Relaxed structures: Pt3Ni2CuAl6

One point defect at a time was put into Pt3Ni2CuAl6: Al vacancy (next to 6 Al, 4 Ni and 4 Pt); Al-on-Ni antisite. The perfect cell has 24 atoms. Its lattice was held, and the atoms relaxed.

Pt3Ni2CuAl6 (Cmmm), relaxed in PBEsol:
{"group": "Cmmm", "cell": {"a": 5.781, "b": 17.451, "c": 3.17}, "sites": [["Al", "4f", 0.25, 0.25, 0.5], ["Al", "8q", 0.2434, 0.0859, 0.5], ["Cu", "2b", 0, 0.5, 0], ["Ni", "4i", 0, 0.1685, 0], ["Pt", "2a", 0, 0, 0], ["Pt", "4i", 0, 0.3333, 0]]}
